Relaxed structures: TaV4N5

In TaV4N5 at 8 GPa, every Ta atom was replaced by Cr or Mo. Each began in the structure of TaV4N5, and the atoms and the lattice relaxed at 8 GPa within its symmetry.

TaV4N5 (R-3m), at 8 GPa, relaxed in rSCAN (VASP):
{"group": "R-3m", "cell": {"a": 2.921, "c": 35.883}, "sites": [["N", "3b", 0, 0, 0.5], ["N", "6c", 0, 0, 0.1022], ["N", "6c", 0, 0, 0.2958], ["Ta", "3a", 0, 0, 0], ["V", "6c", 0, 0, 0.1991], ["V", "6c", 0, 0, 0.4038]]}

CrV4N5 (R-3m), at 8 GPa, spin-polarized, relaxed in PBEsol (VASP):
{"group": "R-3m", "cell": {"a": 2.873, "c": 34.67}, "sites": [["Cr", "3a", 0, 0, 0], ["N", "3b", 0, 0, 0.5], ["N", "6c", 0, 0, 0.0996], ["N", "6c", 0, 0, 0.3009], ["V", "6c", 0, 0, 0.2003], ["V", "6c", 0, 0, 0.3994]]}

MoV4N5 (R-3m), at 8 GPa, relaxed in PBEsol (VASP):
{"group": "R-3m", "cell": {"a": 2.864, "c": 36.176}, "sites": [["Mo", "3a", 0, 0, 0], ["N", "3b", 0, 0, 0.5], ["N", "6c", 0, 0, 0.102], ["N", "6c", 0, 0, 0.2956], ["V", "6c", 0, 0, 0.1998], ["V", "6c", 0, 0, 0.4047]]}

MoV4N5 (R-3m), at 8 GPa, relaxed in rSCAN (VASP):
{"group": "R-3m", "cell": {"a": 2.878, "c": 36.369}, "sites": [["Mo", "3a", 0, 0, 0], ["N", "3b", 0, 0, 0.5], ["N", "6c", 0, 0, 0.1021], ["N", "6c", 0, 0, 0.2954], ["V", "6c", 0, 0, 0.1999], ["V", "6c", 0, 0, 0.4048]]}
